Relaxed structures from a DFT study of Li on Mg's site in MgAl2O4 (Fd-3m)

They can include metastable forms and reference structures, such as a clean host or a free molecule. Learned potentials proposed many of the starting structures, and made any amorphous part.

A periodic cell (Al24LiMg11O48, net moment 1 μB), relaxed in DD-RSH-CAM:
84
Lattice="-8.0847 -4.0424 4.0424 -4.0424 4.0424 8.0847 -4.0424 8.0847 -4.0424" pbc="T T T"
Al -4.024 5.953 -2.039
O -5.923 6.202 -1.921
O -9.977 3.917 -0.129
O -4.144 6.202 -0.141
O -5.924 7.982 -0.142
Al -2 2.018 -0.001
Al -8.103 4.046 -0.002
Al -6.065 6.061 -0.001
O -3.93 1.898 0.117
O -6.167 4.169 0.1
O -7.957 5.961 0.099
Li -10.919 5.245 0.804
Mg -7.074 1.005 1.014
Mg -7.074 9.107 1.005
O -3.965 0.106 1.912
O -10.23 1.893 1.91
O -2.152 1.892 1.911
O -7.959 4.164 1.898
O -6.169 5.961 1.893
Al -2.132 0.013 2.007
Al -4.061 2.039 2.013
Al -6.065 4.05 2.017
Al -8.105 6.064 2.011
Al -10.109 8.069 2.017
O -8.2 -0.118 2.128
O -5.953 2.143 2.127
O -4.158 3.935 2.126
O -9.979 6.19 2.14
O -8.185 7.977 2.127
O -12.293 3.872 2.186
Mg -5.085 -1.023 3.042
Mg -9.102 3.044 3.013
Mg -5.06 7.063 3.058
O -8.212 -1.899 3.919
O -10.002 -0.115 3.923
O -4.161 2.136 3.917
O -5.946 3.93 3.921
O -8.187 6.171 3.925
O -9.983 7.971 3.932
Al -8.086 -0.018 4.046
Al -6.072 2.022 4.044
Al -4.037 4.042 4.046
Al -10.102 6.06 4.014
Al -8.076 8.066 4.02
Al -12.111 4.055 4.148
O -6.182 0.12 4.155
O -7.977 1.912 4.15
O -10.23 4.146 4.165
O -12.012 5.932 4.168
O -6.178 8.199 4.161
O -7.972 9.977 4.167
Mg -7.07 5.046 5.05
Mg -11.115 9.095 5.04
Mg -11.106 1.011 5.051
O -3.929 4.142 5.944
O -10.22 5.938 5.943
O -7.975 0.121 5.952
O -6.175 1.91 5.952
O -12.014 4.147 5.979
O -7.974 8.164 5.951
Al -8.081 2.015 6.057
Al -10.092 4.041 6.074
Al -12.117 6.081 6.079
Al -14.149 8.08 6.077
O -9.992 2.136 6.179
O -8.199 3.929 6.176
O -14.023 6.167 6.174
O -5.951 6.168 6.173
O -12.224 7.971 6.17
Mg -9.082 -1.028 7.062
Mg -5.043 3.038 7.087
Mg -9.104 7.049 7.078
O -8.201 2.136 7.969
O -9.991 3.927 7.97
O -12.229 6.174 7.972
Al -10.108 2.007 8.088
Al -8.099 4.041 8.071
Al -14.145 6.085 8.085
O -10.213 0.102 8.193
O -12.01 1.899 8.202
O -6.194 4.147 8.213
O -10.219 1.898 9.988
Al -12.122 2.004 10.128
Al -14.129 4.022 10.1

A periodic cell (Al24LiMg11O48, charge -1), relaxed in DD-RSH-CAM:
84
Lattice="-8.0847 -4.0424 4.0424 -4.0424 4.0424 8.0847 -4.0424 8.0847 -4.0424" pbc="T T T"
Al -4.039 6.089 -2.027
Al -6.037 8.082 -2.024
O -5.957 6.167 -1.907
O -9.976 3.913 -0.132
O -4.157 6.167 -0.108
O -5.957 7.967 -0.108
Al -1.994 2.017 0.001
Al -8.109 4.042 -0.001
Al -6.062 6.061 -0.001
O -3.929 1.903 0.112
O -6.177 4.152 0.113
O -7.961 5.947 0.112
Mg -7.072 1.009 1.008
Li -11.113 5.051 1.01
Mg -7.075 9.095 1.008
O -3.932 0.106 1.911
O -10.218 1.9 1.905
O -2.146 1.904 1.907
O -7.961 4.152 1.906
O -6.179 5.946 1.907
Al -4.041 2.014 2.017
Al -6.065 4.044 2.015
Al -8.11 6.059 2.016
Al -10.107 8.062 2.015
O -8.199 -0.109 2.126
O -5.948 2.134 2.134
O -12.253 3.914 2.146
O -4.155 3.926 2.133
O -9.976 6.193 2.146
O -8.192 7.977 2.134
Mg -5.067 -1.031 3.047
Mg -9.111 3.046 3.012
Mg -5.054 7.075 3.028
O -8.212 -1.892 3.91
O -9.996 -0.109 3.923
O -4.157 2.136 3.924
O -5.947 3.926 3.926
O -8.19 6.18 3.933
O -9.988 7.977 3.93
Al -8.08 -0.023 4.043
Al -6.067 2.02 4.045
Al -12.124 4.042 4.012
Al -4.035 4.043 4.039
Al -10.106 6.06 4.012
Al -8.081 8.086 4.041
O -7.975 1.914 4.148
O -6.174 0.125 4.151
O -10.217 4.152 4.163
O -12.01 5.946 4.161
O -6.175 8.201 4.152
O -7.97 9.985 4.153
Mg -7.073 5.05 5.049
Mg -11.115 9.094 5.048
Mg -11.114 1.008 5.052
O -7.971 0.125 5.948
O -12.01 4.152 5.944
O -3.926 4.153 5.935
O -10.214 5.946 5.943
O -7.971 8.202 5.948
O -6.171 1.915 5.952
Al -8.078 2.02 6.056
Al -10.107 4.043 6.058
Al -12.123 6.061 6.06
Al -14.147 8.084 6.085
Al -6.064 8.086 6.058
O -9.989 2.134 6.175
O -8.197 3.926 6.175
O -14.029 6.168 6.167
O -5.955 6.178 6.168
O -12.231 7.967 6.166
Mg -9.075 -1.031 7.055
Mg -5.034 3.048 7.089
Mg -9.094 7.075 7.069
O -8.198 2.134 7.966
O -9.991 3.926 7.968
O -12.231 6.167 7.965
Al -10.105 2.013 8.081
Al -8.084 4.041 8.087
Al -14.15 6.089 8.084
O -10.211 0.105 8.19
O -12.01 1.905 8.194
O -6.188 4.153 8.197
O -10.215 1.905 9.977
Al -12.121 2.017 10.128

A periodic cell (Al24LiMg11O48, net moment 1 μB), relaxed in DD-RSH-CAM:
84
Lattice="-8.0847 -4.0424 4.0424 -4.0424 4.0424 8.0847 -4.0424 8.0847 -4.0424" pbc="T T T"
Al -4.04 6.079 -2.03
Al -6.044 8.085 -2.022
O -5.953 6.163 -1.912
O -9.979 3.909 -0.131
O -4.149 6.166 -0.115
O -5.948 7.961 -0.106
Al -2.001 2.022 0.002
Al -8.107 4.039 0.001
Al -6.043 6.056 -0.019
O -3.923 1.904 0.121
O -6.177 4.156 0.118
O -7.954 5.952 0.129
Li -11.321 4.851 0.802
Mg -7.068 1.007 1.01
Mg -7.073 9.094 0.998
O -3.927 0.106 1.916
O -10.225 1.895 1.897
O -2.135 1.906 1.914
O -7.954 4.169 1.913
O -6.141 5.95 1.908
Al -4.029 2.012 2.024
Al -6.04 4.031 2.012
Al -7.976 6.048 2.006
O -8.2 -0.107 2.124
O -5.944 2.135 2.129
O -12.253 3.909 2.143
O -4.146 3.922 2.134
O -8.223 7.948 2.119
O -9.936 6.232 2.186
Mg -5.06 -1.022 3.048
Mg -9.112 3.042 3.011
Mg -5.026 7.081 3.041
O -8.212 -1.892 3.91
O -9.998 -0.107 3.922
O -4.162 2.136 3.93
O -5.945 3.937 3.917
O -8.219 6.168 3.903
O -10.003 7.948 3.899
Al -8.088 -0.018 4.035
Al -6.07 2.043 4.022
Al -12.122 4.039 4.015
Al -4.029 4.044 4.042
Al -8.081 8.087 4.041
O -7.974 1.916 4.148
Al -10.117 6.048 4.146
O -6.19 8.189 4.14
O -7.983 9.978 4.14
O -6.172 0.134 4.166
O -10.209 4.169 4.168
O -11.994 5.952 4.168
Mg -11.125 9.094 5.05
Mg -11.112 1.007 5.054
Mg -7.071 5.048 5.051
O -6.177 1.948 5.945
O -12.004 4.156 5.945
O -3.923 4.157 5.942
O -7.982 8.189 5.933
O -7.957 0.134 5.95
Al -6.079 0.111 6.044
O -10.214 5.95 5.982
Al -8.1 2.043 6.052
Al -10.111 4.031 6.082
Al -12.141 6.056 6.079
Al -14.145 8.085 6.078
Al -6.065 8.081 6.057
O -9.993 2.135 6.178
O -8.205 3.937 6.177
O -14.034 6.163 6.17
O -5.957 6.18 6.165
O -12.229 7.961 6.174
Mg -9.074 -1.022 7.063
Mg -5.041 3.061 7.082
Mg -9.081 7.081 7.096
O -8.192 2.136 7.961
O -9.988 3.922 7.976
O -12.238 6.166 7.974
Al -10.099 2.012 8.093
Al -8.08 4.044 8.094
Al -14.152 6.079 8.083
O -10.207 0.106 8.195
O -12.002 1.904 8.199
O -6.181 4.157 8.2
O -10.209 1.906 9.987
Al -12.12 2.021 10.122

A periodic cell (Al24LiMg11O48, net moment 1 μB), relaxed in HSE06:
84
Lattice="-8.0847 -4.0424 4.0424 -4.0424 4.0424 8.0847 -4.0424 8.0847 -4.0424" pbc="T T T"
Al -4.022 5.979 -2.042
O -5.933 6.193 -1.922
O -9.989 3.924 -0.115
O -4.144 6.193 -0.133
O -5.932 7.984 -0.134
Al -1.999 2.016 0
Al -8.105 4.045 -0.001
Al -6.067 6.06 0
O -3.932 1.903 0.112
O -6.167 4.165 0.097
O -7.963 5.963 0.097
Li -10.94 5.227 0.828
Mg -7.075 1.005 1.015
Mg -7.075 9.108 1.005
O -3.961 0.104 1.914
O -10.221 1.899 1.914
O -2.145 1.901 1.914
O -7.962 4.158 1.903
O -6.168 5.964 1.896
Al -2.106 0.016 2.002
Al -4.056 2.034 2.013
Al -6.064 4.049 2.017
Al -8.107 6.062 2.013
Al -10.111 8.066 2.016
O -8.196 -0.116 2.128
O -5.955 2.138 2.124
O -4.153 3.939 2.123
O -9.991 6.177 2.132
O -8.185 7.977 2.123
O -12.295 3.873 2.185
Mg -5.078 -1.02 3.04
Mg -9.102 3.044 3.013
Mg -5.058 7.066 3.052
O -8.204 -1.912 3.93
O -10.002 -0.112 3.928
O -4.157 2.132 3.921
O -5.95 3.933 3.924
O -8.185 6.168 3.928
O -9.989 7.975 3.933
Al -8.085 -0.021 4.047
Al -6.071 2.021 4.043
Al -4.037 4.042 4.044
Al -10.103 6.06 4.014
Al -8.079 8.07 4.025
O -7.98 1.914 4.146
Al -12.107 4.058 4.122
O -6.177 0.115 4.15
O -10.22 4.145 4.159
O -12.016 5.942 4.162
O -6.175 8.195 4.156
O -7.976 9.983 4.158
Mg -7.071 5.046 5.049
Mg -11.116 9.094 5.039
Mg -11.104 1.011 5.051
O -3.933 4.138 5.947
O -10.216 5.943 5.947
O -7.979 0.117 5.956
O -6.171 1.912 5.955
O -12.016 4.145 5.976
O -7.977 8.168 5.954
Al -8.081 2.016 6.057
Al -10.094 4.041 6.071
Al -12.12 6.076 6.075
Al -14.152 8.081 6.079
O -9.995 2.133 6.176
O -8.194 3.931 6.172
O -14.029 6.166 6.17
O -5.954 6.166 6.169
O -12.225 7.976 6.17
Mg -9.081 -1.029 7.061
Mg -5.043 3.037 7.087
Mg -9.102 7.055 7.076
O -8.197 2.133 7.973
O -9.996 3.93 7.975
O -12.226 6.172 7.976
Al -10.107 2.008 8.087
Al -8.095 4.041 8.074
Al -14.146 6.084 8.086
O -10.208 0.098 8.191
O -12.014 1.904 8.199
O -6.187 4.144 8.202
O -10.215 1.903 9.994
Al -12.122 2.004 10.128
Al -14.134 4.026 10.102
